Relaxed structures: InSe

A uniaxial stress strained a sheet of InSe in its plane, at right angles to a shortest lattice vector. Positive strain is tensile. The atoms and the rest of the lattice relaxed, so that the only stress is the imposed one.

A sheet of InSe, -1.2% uniaxial strain in its plane, at right angles to a shortest lattice vector, relaxed in PBE (GPAW):
4
Lattice="0 4.0828 0 -3.4814 -2.0414 0 0 0 18.3687" pbc="T T F"
Se -2.314 0 6.488
In -1.167 2.041 7.777
In -1.167 2.041 10.592
Se -2.314 0 11.88

A sheet of InSe, +1.2% uniaxial strain in its plane, at right angles to a shortest lattice vector, relaxed in PBE (GPAW):
4
Lattice="0 4.0562 0 -3.566 -2.0281 0 0 0 18.3687" pbc="T T F"
Se -2.383 0 6.506
In -1.183 2.028 7.776
In -1.183 2.028 10.593
Se -2.383 0 11.862

A sheet of InSe, +2.4% uniaxial strain in its plane, at right angles to a shortest lattice vector, relaxed in PBE (GPAW):
4
Lattice="0 4.0447 0 -3.6083 -2.0223 0 0 0 18.3687" pbc="T T F"
Se -2.417 0 6.516
In -1.191 2.022 7.775
In -1.191 2.022 10.593
Se -2.417 0 11.853

A sheet of InSe, +2.4% uniaxial strain in its plane, at right angles to a shortest lattice vector, other dimensions held, relaxed in PBE (GPAW):
4
Lattice="0 4.0688 0 -3.6083 -2.0344 0 0 0 18.3687" pbc="T T F"
Se -2.415 0 6.522
In -1.194 2.034 7.775
In -1.194 2.034 10.594
Se -2.415 0 11.847
